Crystal record: NbMoN2 (Cm)

The starting structure is that of MoN (P6_3/mmc), with 1/2 of the Mo replaced by Nb in one ordered arrangement.

How was it computed?
The geometry is from PBEsol (Quantum ESPRESSO, 50 Ry cutoff) under symmetry constraints. Values from the machine-learned potential PET-MAD-S 1.6 follow a separate relaxation.

Computing times, on virtual CPUs of a shared server
Method | k-points | One run
PBEsol (Quantum ESPRESSO) | 11×11×5 | 4.2 min on 16 CPUs
PET-MAD-S 1.6 | n/a | under 1 s on 1 CPU
One run is the wall time to compute the 12-atom cell from scratch, at fixed geometry with those k-points, plus any analysis of its bands, orbitals and charges, which differs between methods.

The density of states is a broadened average over interpolated bands, and can be 20% or more from the value at the Fermi level itself.

Where are the atoms?
{"space_group": "Cm (No. 8)", "abc_angstrom": [12.445, 2.878, 7.563], "angles": [90, 115.68, 90], "sites": [["N", "2a", 0.9734, 0, 0.6939], ["N", "2a", 0.695, 0, 0.6401], ["N", "2a", 0.3057, 0, 0.3624], ["N", "2a", 0.0274, 0, 0.3093], ["N", "2a", 0.6379, 0, 0.023], ["N", "2a", 0.362, 0, 0.9748], ["Nb", "2a", 0.3362, 0, 0.6718], ["Nb", "2a", 0.663, 0, 0.3267], ["Nb", "2a", 0.8332, 0, 0.1661], ["Mo", "2a", 0.9995, 0, 0.9991], ["Mo", "2a", 0.1642, 0, 0.8278], ["Mo", "2a", 0.5025, 0, 0.505]]}

What is known of its stability?
At 0 K, PET-MAD-S 1.6 finds it unstable, with imaginary vibration in a supercell of 24 atoms (down to 140i cm⁻¹).

What does the calculation predict?
Method | Formation energy (eV/atom) | Volume per atom (Å³) | Bulk modulus (GPa) | Density of states within 0.4 eV of E_F (states/eV per atom)
PBEsol | −0.944 | 10.17 | n/a | 0.38
PET-MAD-S 1.6 | −0.851 | 10.44 | 288 | n/a

It has no band gap in PBEsol, and the states at the Fermi level are mainly Mo d and Nb d.